Relaxed structures: MgCd4Te5

The amount of Sb in MgCd4Te5 was varied, by putting it in place of one Te atom (site 2 of 3) in cells of 20 and 10 atoms. In each cell the atoms and the lattice relaxed.

Sb substituting for Te (site 2 of 3) in MgCd4Te5 (I-4m2), 10% Sb, spin-polarized, relaxed in PBEsol (VASP):
20
Lattice="4.5434 4.516 0 4.543 -4.5156 0 -2.2717 -2.258 -16.5395" pbc="T T T"
Mg 2.271 -2.254 -16.531
Mg 2.272 2.254 -16.531
Te 2.271 -4.516 -14.911
Te 2.272 0 -14.903
Cd 4.541 -4.514 -13.261
Cd 4.546 -0.002 -13.261
Te 0 -2.258 -11.599
Te 4.543 -2.258 -11.591
Cd 2.269 -2.257 -9.951
Cd 2.274 2.257 -9.951
Te 2.271 -4.516 -8.282
Te 2.272 0 -8.281
Cd -0.001 -0.053 -6.614
Cd 4.544 0.053 -6.614
Te 4.543 -2.258 -4.946
Sb 4.543 2.258 -4.937
Cd 2.222 -2.258 -3.287
Cd 2.321 2.258 -3.287
Te 2.272 0 -1.598
Te 6.815 0 -1.598

Sb substituting for Te (site 2 of 3) in MgCd4Te5 (I-4m2), 20% Sb, relaxed in PBEsol (VASP):
10
Lattice="0 -4.4984 0 -4.4956 0 0 2.2478 -2.2492 -16.6991" pbc="T T T"
Mg -2.248 -2.249 -16.681
Te -2.248 -4.498 -15.049
Cd 0 -4.498 -13.379
Te 0 -2.249 -11.711
Cd -2.248 -2.249 -10.043
Te -2.248 -4.498 -8.374
Cd 0 -4.498 -6.677
Sb 0 -2.249 -5.007
Cd -2.248 -2.249 -3.314
Te -2.248 -4.498 -1.611
